Relaxed structures: NbWMo6

In NbWMo6, every W atom was replaced by Al, Cr or Ru. Each began in the structure of NbWMo6, and the atoms and the lattice relaxed within its symmetry.

NbWMo6 (P4/mmm), relaxed in MS-B86bl (VASP):
{"group": "P4/mmm", "cell": {"a": 4.472, "c": 6.339}, "sites": [["Mo", "1b", 0, 0, 0.5], ["Mo", "1c", 0.5, 0.5, 0], ["Mo", "4i", 0, 0.5, 0.2521], ["Nb", "1a", 0, 0, 0], ["W", "1d", 0.5, 0.5, 0.5]]}

NbAlMo6 (P4/mmm), relaxed in PBEsol (VASP):
{"group": "P4/mmm", "cell": {"a": 4.431, "c": 6.313}, "sites": [["Al", "1d", 0.5, 0.5, 0.5], ["Mo", "1b", 0, 0, 0.5], ["Mo", "1c", 0.5, 0.5, 0], ["Mo", "4i", 0, 0.5, 0.2458], ["Nb", "1a", 0, 0, 0]]}

NbCrMo6 (P4/mmm), relaxed in PBEsol (VASP):
{"group": "P4/mmm", "cell": {"a": 4.401, "c": 6.244}, "sites": [["Cr", "1d", 0.5, 0.5, 0.5], ["Mo", "1b", 0, 0, 0.5], ["Mo", "1c", 0.5, 0.5, 0], ["Mo", "4i", 0, 0.5, 0.2562], ["Nb", "1a", 0, 0, 0]]}

NbRuMo6 (P4/mmm), relaxed in PBEsol (VASP):
{"group": "P4/mmm", "cell": {"a": 4.432, "c": 6.26}, "sites": [["Mo", "1b", 0, 0, 0.5], ["Mo", "1c", 0.5, 0.5, 0], ["Mo", "4i", 0, 0.5, 0.2489], ["Nb", "1a", 0, 0, 0], ["Ru", "1d", 0.5, 0.5, 0.5]]}

NbRuMo6 (P4/mmm), relaxed in MS-B86bl (VASP):
{"group": "P4/mmm", "cell": {"a": 4.454, "c": 6.292}, "sites": [["Mo", "1b", 0, 0, 0.5], ["Mo", "1c", 0.5, 0.5, 0], ["Mo", "4i", 0, 0.5, 0.2495], ["Nb", "1a", 0, 0, 0], ["Ru", "1d", 0.5, 0.5, 0.5]]}
